Relaxed structures from a DFT study of interstitial Ni in BN (F-43m)

They can include metastable forms, forms that only their symmetry keeps from distorting, and reference structures, such as a clean host or a free molecule. Many lattices were held, and may come from another functional.

A supercell with the defect (32 B, 32 N and 1 Ni atoms, charge +2, net moment 2 μB), relaxed in r2SCAN:
65
Lattice="0 7.2267 0 -7.2267 0 0 0 0 7.2267" pbc="T T T"
B -1.836 1.828 0.021
B -0.021 3.642 0.021
B -5.399 5.391 0.021
B -3.584 7.206 0.021
B -5.286 1.94 0.134
B -0.134 7.093 0.134
N -2.71 0.903 0.917
N -0.905 2.711 0.905
N -6.323 4.517 0.917
N -2.71 4.517 0.906
N -4.515 6.322 0.905
N -6.323 0.903 1.001
N -4.467 2.759 0.953
N -0.953 6.274 0.953
B -1.832 0.001 1.832
B -3.588 1.805 1.832
B -0.021 1.828 1.836
B -5.421 3.639 1.832
B -1.809 3.616 1.81
B -7.225 5.395 1.832
B -3.61 5.417 1.81
B -5.399 7.206 1.836
N -4.503 0.903 2.71
N -0.917 0.903 2.71
N -6.323 2.724 2.71
N -2.71 2.712 2.71
N -4.514 4.517 2.71
N -0.906 4.517 2.71
N -6.323 6.309 2.71
N -2.71 6.321 2.71
B -3.588 0.001 3.588
B -5.399 1.828 3.584
B -1.832 1.805 3.588
B -7.225 3.639 3.588
B -3.611 3.616 3.611
B -5.421 5.395 3.588
B -1.809 5.417 3.611
B -0.021 7.206 3.584
N -6.323 0.903 4.42
N -2.71 0.903 4.503
N -4.515 2.711 4.515
N -0.953 2.759 4.468
N -6.323 4.517 4.503
N -2.71 4.517 4.515
N -4.467 6.274 4.468
N -0.905 6.322 4.515
B -0.134 1.94 5.287
B -5.286 7.093 5.287
B -3.584 1.828 5.399
B -5.399 3.642 5.399
B -1.832 3.639 5.422
B -3.588 5.395 5.422
B -0.021 5.391 5.399
B -1.836 7.206 5.399
Ni -6.323 0.903 6.323
N -4.419 0.903 6.324
N -1.001 0.903 6.324
N -2.71 2.724 6.323
N -6.323 2.807 6.323
N -4.503 4.517 6.323
N -0.917 4.517 6.323
N -6.323 6.226 6.324
N -2.71 6.309 6.323
B -3.588 3.639 7.225
B -1.832 5.395 7.225

A supercell with the defect (108 B, 108 N and 1 Ni atoms, charge +2, net moment 2 μB), relaxed in r2SCAN:
217
Lattice="0 10.84 0 -10.84 0 0 0 0 10.84" pbc="T T T"
B -5.41 1.811 0.004
B -1.85 1.831 0.024
B -3.623 3.625 0.005
B -0.024 3.657 0.024
B -9.029 5.43 0.004
B -5.412 5.428 0.002
B -1.818 5.43 0.005
B -7.215 7.217 0.005
B -3.621 7.219 0.002
B -0.004 7.217 0.004
B -9.009 8.99 0.024
B -5.41 9.022 0.005
B -7.183 10.816 0.024
B -3.623 10.836 0.004
B -8.895 1.945 0.137
B -0.138 10.702 0.138
N -6.311 0.903 0.915
N -2.722 0.904 0.915
N -4.517 2.714 0.907
N -0.907 2.714 0.907
N -9.937 4.529 0.915
N -6.311 4.529 0.906
N -2.714 4.52 0.906
N -8.127 6.323 0.907
N -4.517 6.323 0.905
N -0.907 6.324 0.907
N -9.936 8.118 0.915
N -6.32 8.127 0.906
N -2.722 8.118 0.907
N -8.126 9.933 0.907
N -4.516 9.933 0.907
N -9.937 0.903 1.005
N -8.076 2.765 0.958
N -0.958 9.882 0.958
B -1.845 0.004 1.845
B -7.188 1.804 1.845
B -3.623 1.812 1.818
B -0.024 1.831 1.85
B -5.412 3.62 1.813
B -1.818 3.625 1.818
B -9.037 3.652 1.845
B -7.22 5.428 1.813
B -3.616 5.423 1.811
B -0.005 5.43 1.818
B -9.028 7.217 1.818
B -5.417 7.224 1.811
B -1.813 7.219 1.813
B -10.837 8.995 1.845
B -7.215 9.022 1.818
B -3.621 9.027 1.813
B -9.009 10.816 1.85
B -5.41 10.835 1.818
N -8.119 0.903 2.722
N -4.517 0.904 2.716
N -0.915 0.904 2.722
N -9.937 2.722 2.722
N -6.311 2.713 2.722
N -2.714 2.713 2.713
N -8.127 4.529 2.722
N -4.516 4.519 2.712
N -0.906 4.52 2.713
N -9.937 6.323 2.716
N -6.321 6.324 2.712
N -2.712 6.323 2.712
N -8.127 8.127 2.713
N -4.518 8.128 2.712
N -0.907 8.118 2.722
N -9.936 9.925 2.722
N -6.32 9.934 2.713
N -2.722 9.934 2.722
B -9.029 1.811 3.623
B -5.412 1.809 3.621
B -1.818 1.812 3.623
B -7.22 3.62 3.621
B -3.616 3.618 3.616
B -0.005 3.625 3.623
B -9.031 5.428 3.621
B -5.418 5.422 3.615
B -1.811 5.423 3.616
B -7.222 7.224 3.616
B -3.615 7.225 3.615
B -0.002 7.219 3.621
B -9.028 9.022 3.623
B -5.417 9.029 3.616
B -1.813 9.027 3.621
B -7.215 10.835 3.623
B -3.621 10.838 3.621
B -0.004 10.836 3.623
N -9.937 0.903 4.517
N -6.317 0.904 4.516
N -2.716 0.904 4.517
N -8.127 2.714 4.516
N -4.517 2.712 4.517
N -0.907 2.714 4.517
N -9.937 4.523 4.516
N -6.321 4.519 4.517
N -2.712 4.519 4.516
N -8.128 6.324 4.517
N -4.517 6.324 4.517
N -0.906 6.323 4.517
N -9.937 8.124 4.517
N -6.321 8.128 4.516
N -2.712 8.128 4.517
N -8.127 9.933 4.517
N -4.517 9.935 4.517
N -0.907 9.933 4.516
B -7.215 1.812 5.41
B -3.621 1.809 5.412
B -0.004 1.811 5.41
B -9.028 3.625 5.41
B -5.417 3.618 5.417
B -1.813 3.62 5.412
B -7.222 5.423 5.417
B -3.615 5.422 5.418
B -0.002 5.428 5.412
B -9.031 7.219 5.412
B -5.418 7.225 5.418
B -1.811 7.224 5.417
B -7.22 9.027 5.412
B -3.616 9.029 5.417
B -0.005 9.022 5.41
B -9.029 10.836 5.41
B -5.412 10.838 5.412
B -1.818 10.835 5.41
N -8.118 0.904 6.311
N -4.517 0.904 6.317
N -0.915 0.903 6.311
N -9.936 2.722 6.311
N -6.32 2.713 6.32
N -2.722 2.713 6.311
N -8.127 4.52 6.32
N -4.517 4.519 6.321
N -0.907 4.529 6.311
N -9.937 6.324 6.317
N -6.321 6.323 6.321
N -2.712 6.324 6.321
N -8.127 8.118 6.311
N -4.516 8.128 6.321
N -0.906 8.127 6.32
N -9.937 9.925 6.311
N -6.311 9.934 6.311
N -2.714 9.934 6.32
B -7.188 0.004 7.188
B -9.009 1.832 7.183
B -5.41 1.812 7.215
B -1.845 1.804 7.188
B -7.215 3.625 7.215
B -3.621 3.62 7.22
B -10.836 3.652 7.188
B -9.028 5.43 7.215
B -5.417 5.423 7.222
B -1.813 5.428 7.22
B -7.22 7.219 7.22
B -3.616 7.224 7.222
B -0.005 7.217 7.215
B -9.037 8.995 7.188
B -5.412 9.027 7.22
B -1.818 9.022 7.215
B -3.623 10.835 7.215
B -0.024 10.816 7.183
N -9.937 0.904 8.028
N -6.311 0.904 8.118
N -2.722 0.903 8.118
N -8.126 2.714 8.126
N -4.516 2.714 8.126
N -0.958 2.765 8.075
N -9.936 4.529 8.118
N -6.32 4.52 8.127
N -2.722 4.529 8.127
N -8.127 6.324 8.126
N -4.517 6.324 8.128
N -0.907 6.323 8.126
N -9.937 8.118 8.118
N -6.311 8.118 8.127
N -2.714 8.127 8.127
N -8.076 9.883 8.075
N -4.517 9.933 8.126
N -0.907 9.933 8.126
B -0.137 1.945 8.895
B -8.895 10.703 8.895
B -7.183 1.832 9.008
B -3.623 1.811 9.029
B -5.41 3.625 9.028
B -9.009 3.657 9.009
B -1.845 3.652 9.036
B -7.215 5.43 9.028
B -3.621 5.428 9.031
B -0.004 5.43 9.029
B -9.029 7.217 9.029
B -5.412 7.219 9.031
B -1.818 7.217 9.028
B -7.188 8.995 9.036
B -3.623 9.022 9.028
B -0.024 8.99 9.009
B -5.41 10.836 9.029
B -1.85 10.816 9.009
Ni -9.937 0.903 9.937
N -8.028 0.904 9.936
N -4.517 0.903 9.937
N -1.005 0.903 9.937
N -6.311 2.722 9.936
N -2.722 2.722 9.937
N -9.937 2.812 9.936
N -8.118 4.529 9.936
N -4.517 4.523 9.936
N -0.915 4.529 9.937
N -9.937 6.323 9.937
N -6.317 6.324 9.936
N -2.716 6.323 9.937
N -8.119 8.118 9.937
N -4.517 8.124 9.937
N -0.915 8.118 9.936
N -9.937 9.835 9.937
N -6.311 9.925 9.937
N -2.722 9.925 9.936
B -7.188 3.652 10.836
B -1.845 8.995 10.836

A supercell with the defect (32 B, 32 N and 1 Ni atoms, charge +2, net moment 2 μB), relaxed in HSE06 with r2SCAN's correction to the forces for the k-mesh:
65
Lattice="0 7.1949 0 -7.1949 0 0 0 0 7.1949" pbc="T T T"
B -1.826 1.821 0.019
B -0.02 3.628 0.019
B -5.375 5.369 0.019
B -3.568 7.176 0.019
B -5.261 1.934 0.131
B -0.133 7.063 0.132
N -2.699 0.899 0.913
N -0.901 2.699 0.901
N -6.296 4.497 0.913
N -2.699 4.497 0.902
N -4.496 6.294 0.901
N -6.297 0.899 0.992
N -4.446 2.749 0.951
N -0.952 6.243 0.951
B -1.823 0.003 1.822
B -3.571 1.799 1.822
B -0.02 1.821 1.826
B -5.396 3.624 1.822
B -1.801 3.602 1.8
B -7.193 5.373 1.822
B -3.594 5.395 1.8
B -5.375 7.176 1.826
N -4.485 0.899 2.698
N -0.914 0.899 2.698
N -6.296 2.711 2.698
N -2.699 2.7 2.698
N -4.495 4.497 2.698
N -0.903 4.497 2.698
N -6.296 6.282 2.698
N -2.699 6.293 2.698
B -3.571 0.003 3.571
B -5.374 1.821 3.567
B -1.823 1.799 3.571
B -7.193 3.624 3.571
B -3.594 3.602 3.593
B -5.396 5.373 3.571
B -1.801 5.395 3.593
B -0.02 7.176 3.567
N -6.296 0.899 4.404
N -0.952 2.749 4.446
N -4.446 6.244 4.446
N -2.699 0.899 4.484
N -4.496 2.699 4.496
N -6.296 4.497 4.484
N -2.699 4.497 4.495
N -0.901 6.294 4.496
B -0.132 1.935 5.26
B -5.261 7.064 5.26
B -3.567 1.821 5.374
B -5.374 3.628 5.374
B -1.823 3.624 5.396
B -3.571 5.373 5.396
B -0.02 5.369 5.374
B -1.826 7.176 5.374
Ni -6.296 0.9 6.295
N -4.405 0.899 6.296
N -0.993 0.899 6.296
N -2.699 2.711 6.296
N -6.296 2.791 6.296
N -4.485 4.497 6.296
N -0.914 4.497 6.296
N -6.297 6.202 6.296
N -2.699 6.282 6.296
B -3.571 3.624 7.192
B -1.823 5.373 7.192

A supercell with the defect (32 B, 32 N and 1 Ni atoms, charge +2, net moment 2 μB), relaxed in PBEsol with r2SCAN's correction to the forces for the k-mesh:
65
Lattice="0 7.2134 0 -7.2134 0 0 0 0 7.2134" pbc="T T T"
B -1.831 1.826 0.02
B -0.02 3.637 0.019
B -5.388 5.383 0.02
B -3.577 7.194 0.019
B -5.277 1.937 0.13
B -0.131 7.083 0.13
N -2.706 0.902 0.915
N -0.904 2.706 0.904
N -6.313 4.508 0.915
N -2.706 4.508 0.905
N -4.508 6.31 0.904
N -6.312 0.902 0.999
N -4.458 2.757 0.953
N -0.954 6.26 0.954
B -1.827 0.003 1.827
B -3.581 1.805 1.826
B -0.02 1.826 1.83
B -5.41 3.633 1.826
B -1.805 3.612 1.805
B -7.211 5.387 1.827
B -3.603 5.409 1.805
B -5.388 7.194 1.83
N -4.496 0.902 2.705
N -0.916 0.902 2.705
N -6.313 2.718 2.705
N -2.706 2.708 2.705
N -4.507 4.508 2.705
N -0.906 4.508 2.705
N -6.313 6.298 2.705
N -2.706 6.309 2.705
B -3.581 0.003 3.58
B -5.388 1.826 3.577
B -1.827 1.805 3.58
B -7.211 3.633 3.58
B -3.602 3.612 3.602
B -5.41 5.387 3.58
B -1.805 5.409 3.602
B -0.02 7.194 3.577
N -6.313 0.902 4.412
N -2.706 0.902 4.495
N -4.508 2.707 4.507
N -0.954 2.757 4.457
N -6.313 4.508 4.495
N -2.706 4.508 4.506
N -4.458 6.26 4.457
N -0.904 6.31 4.507
B -0.131 1.937 5.276
B -5.277 7.084 5.276
B -3.577 1.826 5.387
B -5.388 3.637 5.387
B -1.827 3.633 5.409
B -3.581 5.387 5.409
B -0.02 5.383 5.387
B -1.831 7.194 5.387
Ni -6.312 0.902 6.311
N -4.413 0.902 6.312
N -1 0.902 6.312
N -2.706 2.718 6.312
N -6.313 2.801 6.312
N -4.496 4.508 6.312
N -0.916 4.508 6.312
N -6.312 6.214 6.312
N -2.706 6.298 6.312
B -3.581 3.633 7.211
B -1.827 5.387 7.211
